Relaxed structures: Co3CdN

The amount of O in Co3CdN was varied, by putting it in place of one N atom in cells of 40 and 20 atoms. In each cell the atoms and the lattice relaxed.

Co3CdN (Pm-3m), spin-polarized, relaxed in PBEsol:
{"group": "Pm-3m", "cell": {"a": 3.784}, "sites": [["Cd", "1a", 0, 0, 0], ["Co", "3c", 0, 0.5, 0.5], ["N", "1b", 0.5, 0.5, 0.5]]}

O substituting for N in Co3CdN (Pm-3m), 12.5% O, spin-polarized, relaxed in PBEsol:
{"group": "Pm-3m", "cell": {"a": 7.579}, "sites": [["Cd", "8g", 0.2502, 0.2502, 0.2502], ["Co", "6e", 0, 0, 0.2553], ["Co", "6f", 0.2502, 0.5, 0.5], ["Co", "12h", 0, 0.2506, 0.5], ["N", "1b", 0.5, 0.5, 0.5], ["N", "3c", 0, 0.5, 0.5], ["N", "3d", 0, 0, 0.5], ["O", "1a", 0, 0, 0]]}

O substituting for N in Co3CdN (Pm-3m), 25% O, spin-polarized, relaxed in PBEsol:
{"group": "Im-3m", "cell": {"a": 7.592}, "sites": [["Cd", "8c", 0.25, 0.25, 0.25], ["Co", "12d", 0, 0.25, 0.5], ["Co", "12e", 0, 0, 0.2554], ["N", "6b", 0, 0, 0.5], ["O", "2a", 0, 0, 0]]}
